Relaxed structures: TiAl

In TiAl, one Ti atom in 18 was replaced by Sc, Zr or W. All runs used one cell of 36 atoms, in which the atoms and the lattice relaxed.

Sc substituting for Ti in TiAl (P-6m2), 1 in 18, relaxed in PBEsol (VASP):
{"group": "P-6m2", "cell": {"a": 8.583, "c": 9.255}, "sites": [["Al", "6n", 0.222, 0.444, 0.2488], ["Al", "6n", 0.2295, 0.1148, 0.2532], ["Al", "6n", 0.5562, 0.1123, 0.2524], ["Sc", "1a", 0, 0, 0], ["Ti", "1b", 0, 0, 0.5], ["Ti", "1c", "1/3", "2/3", 0], ["Ti", "1d", "1/3", "2/3", 0.5], ["Ti", "1e", "2/3", "1/3", 0], ["Ti", "1f", "2/3", "1/3", 0.5], ["Ti", "6l", 0.3444, 0.0036, 0], ["Ti", "6m", 0.0014, 0.3354, 0.5]]}

Zr substituting for Ti in TiAl (P-6m2), 1 in 18, relaxed in PBEsol (VASP):
{"group": "P-6m2", "cell": {"a": 8.565, "c": 9.275}, "sites": [["Al", "6n", 0.2219, 0.4439, 0.249], ["Al", "6n", 0.228, 0.114, 0.2551], ["Al", "6n", 0.5559, 0.1118, 0.2507], ["Ti", "1b", 0, 0, 0.5], ["Ti", "1c", "1/3", "2/3", 0], ["Ti", "1d", "1/3", "2/3", 0.5], ["Ti", "1e", "2/3", "1/3", 0], ["Ti", "1f", "2/3", "1/3", 0.5], ["Ti", "6l", 0.3372, 0.0018, 0], ["Ti", "6m", 0.0017, 0.3358, 0.5], ["Zr", "1a", 0, 0, 0]]}

W substituting for Ti in TiAl (P-6m2), 1 in 18, relaxed in PBEsol (VASP):
{"group": "P-6m2", "cell": {"a": 8.536, "c": 9.211}, "sites": [["Al", "6n", 0.2193, 0.1097, 0.249], ["Al", "6n", 0.2229, 0.4458, 0.2508], ["Al", "6n", 0.5552, 0.1105, 0.2482], ["Ti", "1b", 0, 0, 0.5], ["Ti", "1c", "1/3", "2/3", 0], ["Ti", "1d", "1/3", "2/3", 0.5], ["Ti", "1e", "2/3", "1/3", 0], ["Ti", "1f", "2/3", "1/3", 0.5], ["Ti", "6l", 0.0025, 0.3291, 0], ["Ti", "6m", 0.3329, 0.0004, 0.5], ["W", "1a", 0, 0, 0]]}
